Crystal record: SrNi2Ga9 (P6/mmm)

The starting structure is that of SrCo2Al9 (P6/mmm), with Co replaced by Ni, and Al replaced by Ga.

Method
VASP relaxed the atoms and the lattice in PBE, with PBE PAW potentials (Ni_pv, Ga_d, Sr_sv), a 520 eV cutoff, Gaussian smearing of 0.1 eV and 4×4×7 k-points along the computed cell's own vectors. The spins are collinear and spin–orbit coupling is left out, so no moment has an orbital part. An atom's moment is the part within a sphere round it, so the atoms' moments needn't add up to the cell's.

Computing times, on virtual CPUs of a shared server
Method | k-points | Work | Runs | Total CPU time
PBE (VASP) | 4×4×7 | 1 cell of 12 atoms, relaxed | 7 | 5.2 h
A total includes any relaxation, mostly from another method's geometry, and further runs for band edges, spin states, other properties or references, whose cells and meshes can differ.

The PBE formation energy is against the pure elements, each relaxed by the same method, and has no fitted corrections. In a test on known compounds, such values lay typically 0.05 eV per atom from measured enthalpies, and over 0.18 in one case of ten. It doesn't show whether the crystal is stable against other compounds.

Results
Net spin moment of the 12-atom cell: PBE gives 0.00 μB
Formation energy: PBE gives −0.301 eV/atom
Volume: PBE gives 18.30 Å³ per atom

In PBE the state given has no atom with a moment of 0.1 μB or more, and no gap or one of under 0.1 eV. Its spins started with sizes of 1.5 μB on Ni. The crystal was first relaxed from a start with parallel spins, and two other patterns of signs were then tried at that geometry. Both ended with much the same moments as the first. An order that wasn't tried may lie lower. The relaxation kept the symmetry of the atoms and their starting spins. Any distortions of under 0.02 Å were then averaged out.

Structure
The crystal is hexagonal, P6/mmm (No. 191), with a = 8.003 Å, c = 3.959 Å. These and the sites are of the conventional cell, and the computed one has 12 atoms.

Element | Site | Position | Spin moment in PBE (μB)
Ni | 2c | 1/3, 2/3, 0 | 0.00
Ga | 3f | 0, 1/2, 0 | 0.00
Ga | 6m | 0.2075, 0.4150, 1/2 | 0.00
Sr | 1a | 0, 0, 0 | 0.00